Crystal record: PdZr3Ni2Si3 (P3m1)

PdZr3Ni2Si3 was built from CoPt3Ni2Si3 (P3m1; itself made from NiSi2 by substitution) by replacing Pt by Zr, then replacing Co by Pd.

Structure relaxed by PBE in the program VASP. Relaxed separately: the machine-learned potential SevenNet-0 and r2SCAN+rVV10 (VASP).

Computing times, on virtual CPUs of a shared server
Method | k-points | Work | Runs | Total CPU time
PBE (VASP) | 10×10×3 | 3 cells of 9 atoms, relaxed | 19 | 85 min
r2SCAN+rVV10 (VASP) | 10×10×3 | 3 cells of 9 atoms, relaxed | 11 | 15 h
SevenNet-0 | n/a | 3 cells of 9 atoms, relaxed, some with phonons and elastic constants | 154 | 1.3 min
This crystal was computed as one of a series. A total includes any relaxation, mostly from another method's geometry, and further runs for band edges, spin states, other properties or references, whose cells and meshes can differ.

A machine-learned potential finds that this structure, once disturbed, distorts and gains at least 57 meV per atom. The density of states is a broadened average over interpolated bands, and can be 20% or more from the value at the Fermi level itself. The properties listed below are for a state with no moment on Ni.

The crystal is trigonal (P3m1). Its primitive cell in extended XYZ format, in Å:
9
Lattice="-1.9594 -3.3938 0 3.9188 0 0 0 0 11.9494" pbc="T T T"
Si 0 0 8.568
Si 1.959 -1.131 6.925
Si 0 0 3.338
Pd 0 0 0.021
Ni 0 -2.263 7.744
Ni 1.959 -1.131 4.098
Zr 0 -2.263 10.466
Zr 0 -2.263 5.093
Zr 1.959 -1.131 1.546

Property | PBE | SevenNet-0 | r2SCAN+rVV10
Formation energy (eV/atom) | −0.461 | −0.520 | n/a
Volume per atom (Å³) | 17.66 | 17.76 | 17.28
Bulk modulus (GPa) | n/a | 136 | n/a
Density of states at E_F (states/eV per atom) | 0.57 | n/a | 0.49

It has no band gap in PBE.

At 0 K, SevenNet-0 finds it unstable, with imaginary vibration in a supercell of 36 atoms (down to 76i cm⁻¹).